Relaxed structures: Sc4Al3N7

The amount of Se in Sc4Al3N7 was varied, by putting it in place of one N atom (site 3 of 7) in cells of 42 and 14 atoms. In each cell the atoms and the lattice relaxed.

Sc4Al3N7 (R3m), relaxed in r2SCAN+D3(BJ):
{"group": "R3m", "cell": {"a": 3.042, "c": 52.014}, "sites": [["Al", "3a", 0, 0, 0.0019], ["Al", "3a", 0, 0, 0.1402], ["Al", "3a", 0, 0, 0.4292], ["N", "3a", 0, 0, 0.0743], ["N", "3a", 0, 0, 0.2124], ["N", "3a", 0, 0, 0.3569], ["N", "3a", 0, 0, 0.495], ["N", "3a", 0, 0, 0.647], ["N", "3a", 0, 0, 0.7847], ["N", "3a", 0, 0, 0.9297], ["Sc", "3a", 0, 0, 0.2884], ["Sc", "3a", 0, 0, 0.571], ["Sc", "3a", 0, 0, 0.7156], ["Sc", "3a", 0, 0, 0.8537]]}

Se substituting for N (site 3 of 7) in Sc4Al3N7 (R3m), 4.76% Se, relaxed in r2SCAN:
42
Lattice="0 5.3441 0.0001 4.6281 -2.6721 0.0001 -1.5431 -0.8909 -17.6483" pbc="T T T"
Al 1.542 -0.887 -17.515
Al 0.003 1.779 -17.515
Al 3.081 1.779 -17.513
N 3.085 -1.782 -16.37
N 1.543 0.891 -16.373
N -0.001 3.563 -16.37
Sc 0.001 0 -15.071
Sc 3.086 -0.003 -15.071
Sc 1.541 2.674 -15.071
N 1.542 -0.891 -13.737
N 0 1.781 -13.737
N 3.085 1.781 -13.727
Al 3.085 -1.789 -12.63
Al 1.549 0.894 -12.63
Al -0.006 3.566 -12.63
N 0.01 0.006 -11.452
N 3.085 -0.012 -11.451
N 1.532 2.678 -11.451
Al 1.542 -0.891 -10.346
Al 0 1.781 -10.346
Al 3.085 1.781 -10.252
N 3.085 -1.81 -9.177
N 1.567 0.905 -9.177
N -0.025 3.577 -9.177
Sc 3.085 -0.169 -7.865
Sc 0.146 0.084 -7.865
Sc 1.396 2.756 -7.865
N 1.543 -0.891 -6.419
N 0 1.781 -6.419
Se 3.085 1.781 -6.403
Sc 3.085 -1.634 -4.914
Sc 1.415 0.817 -4.914
Sc 0.128 3.489 -4.914
N -0.015 -0.009 -3.625
N 3.085 0.017 -3.626
N 1.557 2.663 -3.626
Sc 1.543 -0.891 -2.29
Sc 0 1.781 -2.29
Sc 3.086 1.781 -2.332
N 3.085 -1.78 -0.976
N 1.542 0.89 -0.976
N 0.001 3.562 -0.976

Se substituting for N (site 3 of 7) in Sc4Al3N7 (R3m), 4.76% Se, relaxed in PBEsol:
42
Lattice="0 5.3266 0.0001 4.613 -2.6633 0.0001 -1.5381 -0.888 -17.5614" pbc="T T T"
Al 1.537 -0.885 -17.433
Al 0.002 1.774 -17.433
Al 3.072 1.774 -17.432
N 3.075 -1.776 -16.29
N 1.538 0.888 -16.292
N -0.001 3.551 -16.29
Sc 0.001 0 -15.002
Sc 3.076 -0.002 -15.002
Sc 1.536 2.665 -15.002
N 1.537 -0.888 -13.678
N 0 1.775 -13.678
N 3.075 1.775 -13.671
Al 3.075 -1.782 -12.573
Al 1.543 0.891 -12.573
Al -0.006 3.554 -12.573
N 0.008 0.005 -11.393
N 3.075 -0.01 -11.393
N 1.529 2.668 -11.393
Al 1.537 -0.888 -10.282
Al 0 1.775 -10.282
Al 3.075 1.775 -10.2
N 3.075 -1.805 -9.118
N 1.563 0.902 -9.118
N -0.026 3.566 -9.118
Sc 3.075 -0.166 -7.817
Sc 0.144 0.083 -7.817
Sc 1.394 2.746 -7.817
N 1.538 -0.888 -6.381
N 0 1.775 -6.381
Se 3.075 1.776 -6.366
Sc 3.075 -1.631 -4.888
Sc 1.412 0.815 -4.888
Sc 0.125 3.479 -4.888
N -0.017 -0.01 -3.609
N 3.075 0.019 -3.61
N 1.554 2.654 -3.61
Sc 1.538 -0.888 -2.286
Sc 0 1.775 -2.286
Sc 3.075 1.776 -2.321
N 3.075 -1.774 -0.982
N 1.537 0.887 -0.982
N 0.001 3.55 -0.982

Se substituting for N (site 3 of 7) in Sc4Al3N7 (R3m), 4.76% Se, relaxed in r2SCAN+D3(BJ):
42
Lattice="0 5.3218 0.0001 4.6088 -2.6609 0.0001 -1.5366 -0.8872 -17.5796" pbc="T T T"
Al 1.536 -0.883 -17.446
Al 0.003 1.772 -17.446
Al 3.069 1.772 -17.445
N 3.072 -1.775 -16.307
N 1.536 0.887 -16.31
N -0.001 3.548 -16.307
Sc 0.001 0 -15.012
Sc 3.073 -0.002 -15.012
Sc 1.534 2.663 -15.012
N 1.536 -0.887 -13.682
N 0 1.774 -13.682
N 3.072 1.774 -13.674
Al 3.072 -1.781 -12.58
Al 1.542 0.89 -12.58
Al -0.006 3.551 -12.58
N 0.009 0.005 -11.408
N 3.072 -0.011 -11.407
N 1.526 2.666 -11.407
Al 1.536 -0.887 -10.305
Al 0 1.774 -10.305
Al 3.072 1.774 -10.217
N 3.072 -1.803 -9.144
N 1.561 0.901 -9.144
N -0.025 3.562 -9.144
Sc 3.072 -0.167 -7.835
Sc 0.144 0.083 -7.836
Sc 1.391 2.744 -7.835
N 1.536 -0.887 -6.394
N 0 1.774 -6.394
Se 3.073 1.774 -6.379
Sc 3.073 -1.628 -4.895
Sc 1.409 0.814 -4.896
Sc 0.127 3.475 -4.895
N -0.016 -0.009 -3.611
N 3.072 0.018 -3.611
N 1.552 2.652 -3.611
Sc 1.536 -0.887 -2.281
Sc 0 1.774 -2.281
Sc 3.073 1.774 -2.32
N 3.072 -1.773 -0.971
N 1.535 0.886 -0.971
N 0.001 3.547 -0.971

Se substituting for N (site 3 of 7) in Sc4Al3N7 (R3m), 14.3% Se, relaxed in r2SCAN:
14
Lattice="1.5558 2.6948 0 -1.5558 2.6948 0 0 -1.7965 18.4542" pbc="T T T"
Al 0 0 0.229
N 0 1.797 1.417
Sc 0 3.593 2.663
N 0 0 4.053
Al 0 1.797 5.095
N 0 3.593 6.342
Al 0 0 7.411
N 0 1.797 8.606
Sc 0 3.593 9.834
Se 0 0 11.745
Sc 0 1.797 13.74
N 0 3.593 14.931
Sc 0 0 16.262
N 0 1.797 17.624

Se substituting for N (site 3 of 7) in Sc4Al3N7 (R3m), 14.3% Se, relaxed in PBEsol:
14
Lattice="1.5477 2.6806 0 -1.5477 2.6806 0 0 -1.7871 18.4007" pbc="T T T"
Al 0 0 0.231
N 0 1.787 1.411
Sc 0 3.574 2.651
N 0 0 4.027
Al 0 1.787 5.072
N 0 3.574 6.317
Al 0 0 7.391
N 0 1.787 8.582
Sc 0 3.574 9.803
Se 0 0 11.722
Sc 0 1.787 13.716
N 0 3.574 14.894
Sc 0 0 16.222
N 0 1.787 17.566

Se substituting for N (site 3 of 7) in Sc4Al3N7 (R3m), 14.3% Se, relaxed in r2SCAN+D3(BJ):
14
Lattice="1.5489 2.6828 0 -1.5489 2.6828 0 0 -1.7885 18.3776" pbc="T T T"
Al 0 0 0.23
N 0 1.789 1.409
Sc 0 3.577 2.654
N 0 0 4.036
Al 0 1.789 5.077
N 0 3.577 6.313
Al 0 0 7.381
N 0 1.789 8.566
Sc 0 3.577 9.795
Se 0 0 11.697
Sc 0 1.789 13.68
N 0 3.577 14.869
Sc 0 0 16.196
N 0 1.789 17.551

Se substituting for N (site 3 of 7) in Sc4Al3N7 (R3m), 14.3% Se, relaxed in HSE06:
14
Lattice="1.5518 2.6878 0 -1.5518 2.6878 0 0 -1.7919 18.4051" pbc="T T T"
Al 0 0 0.236
N 0 1.792 1.413
Sc 0 3.584 2.663
N 0 0 4.03
Al 0 1.792 5.09
N 0 3.584 6.312
Al 0 0 7.396
N 0 1.792 8.575
Sc 0 3.584 9.809
Se 0 0 11.719
Sc 0 1.792 13.707
N 0 3.584 14.889
Sc 0 0 16.226
N 0 1.792 17.569
